Relaxed structures: SiP2O7

In SiP2O7, a fraction x of the P atoms was replaced by As. Every composition used one cell of 20 atoms with 4 of these sites, and the atoms and the lattice relaxed.

SiP2O7 (P21/c), relaxed in PBE (CP2K):
{"group": "P2_1/c", "cell": {"a": 4.345, "b": 7.245, "c": 6.369, "beta": 103.7}, "sites": [["O", "2c", 0, 0, 0.5], ["O", "4e", 0.1916, 0.6443, 0.3607], ["O", "4e", 0.2624, 0.2072, 0.9079], ["O", "4e", 0.3492, 0.512, 0.737], ["P", "4e", 0.1124, 0.1118, 0.3161], ["Si", "2b", 0.5, 0, 0]]}

Si2AsP3O14 (P1), relaxed in PBE (CP2K):
20
Lattice="4.407 0.0349 -0.01 0.0579 7.3254 0.0369 -1.5394 0.0195 6.2547" pbc="T T T"
O 0.067 3.643 0.073
O 3.226 5.84 0.559
O 3.264 1.169 0.723
P 3.698 4.527 1.181
O 1.343 7.115 1.479
O 2.527 3.674 1.696
As 0.04 0.843 1.917
O 0.333 4.752 2.301
O 0.593 2.257 2.62
O 3.566 7.314 3.142
Si 1.485 3.734 3.179
O 2.354 5.193 3.793
O 2.609 2.686 4.039
P 2.882 6.527 4.308
O 1.648 0.09 4.734
O 0.43 3.759 4.665
P -0.735 2.874 5.139
O -0.445 6.284 5.396
O -0.292 1.515 5.681
Si 0.719 7.33 6.226

SiAsPO7 (P21), relaxed in PBE (CP2K):
{"group": "P2_1", "cell": {"a": 4.463, "b": 7.391, "c": 6.535, "beta": 104.26}, "sites": [["As", "2a", 0.1071, 0.1142, 0.0543], ["O", "2a", 0.0427, 0.4881, 0.7613], ["O", "2a", 0.186, 0.8596, 0.6011], ["O", "2a", 0.2198, 0.6579, 0.139], ["O", "2a", 0.2512, 0.1995, 0.6433], ["O", "2a", 0.2563, 0.3078, 0.1742], ["O", "2a", 0.3602, 0.5056, 0.4979], ["O", "2a", 0.3646, 0.9788, 0.9734], ["P", "2a", 0.1193, 0.3861, 0.568], ["Si", "2a", 0.49, 0.0024, 0.7326]]}

Si2As3PO14 (P1), relaxed in PBE (CP2K):
20
Lattice="4.529 -0.0326 -0.0361 -0.054 7.4714 -0.0454 -1.6185 -0.0276 6.3722" pbc="T T T"
O 0.047 3.603 0.118
O 3.191 6.057 0.51
O 3.348 1.128 0.698
As 3.672 4.579 1.182
O 1.244 7.337 1.415
O 2.343 3.611 1.654
As -0.012 0.843 1.944
O 0.311 4.919 2.436
O 0.368 2.326 2.705
O 3.545 7.366 3.107
Si 1.444 3.769 3.182
O 2.452 5.169 3.76
O 2.511 2.561 3.925
P 2.874 6.558 4.287
O 0.53 3.898 4.727
O 1.652 7.381 4.75
As -0.775 2.856 5.1
O -0.583 6.351 5.417
O -0.301 1.335 5.676
Si 0.596 7.407 6.223

SiAs2O7 (P21/c), relaxed in PBE (CP2K):
{"group": "P2_1/c", "cell": {"a": 4.588, "b": 7.526, "c": 6.645, "beta": 105.23}, "sites": [["As", "4e", 0.1126, 0.1163, 0.3043], ["O", "2c", 0, 0, 0.5], ["O", "4e", 0.2163, 0.6575, 0.3842], ["O", "4e", 0.2366, 0.18, 0.9066], ["O", "4e", 0.3848, 0.5113, 0.7414], ["Si", "2b", 0.5, 0, 0]]}
